Relaxed structures: KAg2AsO4

In KAg2AsO4, every Ag atom was replaced by Li, Na or Tl. Each began in the structure of KAg2AsO4, and the atoms and the lattice relaxed within its symmetry.

KAg2AsO4 (I-42m), relaxed in PBEsol (our DFT code):
{"group": "I-42m", "cell": {"a": 5.889, "c": 6.931}, "sites": [["Ag", "4d", 0, 0.5, 0.25], ["As", "2a", 0, 0, 0], ["K", "2b", 0, 0, 0.5], ["O", "8i", 0.1692, 0.1692, 0.141]]}

KAg2AsO4 (I-42m), relaxed in LDA (CP2K):
{"group": "I-42m", "cell": {"a": 5.837, "c": 6.715}, "sites": [["Ag", "4d", 0, 0.5, 0.25], ["As", "2a", 0, 0, 0], ["K", "2b", 0, 0, 0.5], ["O", "8i", 0.1704, 0.1704, 0.145]]}

KTl2AsO4 (I-42m), unstable to distortion according to a learned potential, relaxed in r2SCAN (VASP):
{"group": "I-42m", "cell": {"a": 6.73, "c": 6.918}, "sites": [["As", "2a", 0, 0, 0], ["K", "2b", 0, 0, 0.5], ["O", "8i", 0.1467, 0.1467, 0.1432], ["Tl", "4d", 0, 0.5, 0.25]]}

KTl2AsO4 (I-42m), unstable to distortion according to a learned potential, relaxed in LDA (CP2K):
{"group": "I-42m", "cell": {"a": 6.622, "c": 6.675}, "sites": [["As", "2a", 0, 0, 0], ["K", "2b", 0, 0, 0.5], ["O", "8i", 0.1488, 0.1488, 0.1481], ["Tl", "4d", 0, 0.5, 0.25]]}

KNa2AsO4 (I-42m), held on the lattice of KAg2AsO4, relaxed in PBEsol (our DFT code):
{"group": "I-42m", "cell": {"a": 5.889, "c": 6.931}, "sites": [["As", "2a", 0, 0, 0], ["K", "2b", 0, 0, 0.5], ["Na", "4d", 0, 0.5, 0.25], ["O", "8i", 0.1701, 0.1701, 0.1386]]}
